Na2AgI3 (P-3m1)

This crystal was built from K2AgCl3 (P-3m1; itself made from KCl by substitution) by replacing Cl by I, then replacing K by Na.

r2SCAN: meta-GGA DFT (VASP), gave the structure
HSE06@PBE: hybrid DFT (GPAW), at the r2SCAN geometry
PBEsol: plane-wave DFT (VASP), relaxed for itself
MACE-MPA-0: machine-learned potential, relaxed for itself

Computing times, on virtual CPUs of a shared Intel Xeon server
Method | k-points | One run
r2SCAN (VASP) | 6×6×2 | not given
r2SCAN (GPAW) | 6×6×2 | 2.3 min on 4 CPUs
PBEsol (VASP) | 6×6×2 | not given
TPSS (Quantum ESPRESSO) | 6×6×2 | not given
HSE06@PBE (GPAW) | 3×3×1 | 22 s on 2 CPUs
MACE-MPA-0 | n/a | under 1 s on 1 CPU
One run is the wall time to compute the 6-atom cell from scratch, at fixed geometry with those k-points, plus any analysis of its bands, orbitals and charges, which differs between methods.

Spin-orbit coupling is left out of the properties listed below, though the crystal holds I. The formation energy's elemental references include the I2 molecule.

data_Na2AgI3
_symmetry_space_group_name_H-M 'P-3m1'
_symmetry_Int_Tables_number 164
_cell_length_a 4.485
_cell_length_b 4.485
_cell_length_c 10.958
_cell_angle_alpha 90
_cell_angle_beta 90
_cell_angle_gamma 120
loop_
_atom_site_label
_atom_site_fract_x
_atom_site_fract_y
_atom_site_fract_z
I1 0 0 0.5
I2 0.6667 0.3333 0.1542
Na1 0.3333 0.6667 0.3274
Ag1 0 0 0

Na has 6 I at 3.21 Å; Ag has 6 I at 3.09 Å.

At 0 K, PBEsol finds no imaginary vibration at the zone centre.

Property | Method and value
Band gap (eV) | r2SCAN gives 3.12, HSE06@PBE gives 3.54, PBEsol gives 2.34
Formation energy (eV/atom) | r2SCAN gives −1.187, PBEsol gives −1.030, MACE-MPA-0 gives −1.030
Volume per atom (Å³) | r2SCAN gives 31.81, PBEsol gives 30.61, MACE-MPA-0 gives 32.77
Mean static permittivity | PBEsol gives 9.8
Bulk modulus (GPa) | PBEsol gives 24, MACE-MPA-0 gives 20
Harmonic-mean electron mass (m_e) | r2SCAN gives 0.268, PBEsol gives 0.226

In r2SCAN the gap is nearly direct; the valence edge is mainly I p and Ag d; the conduction edge is mainly Ag s and I s.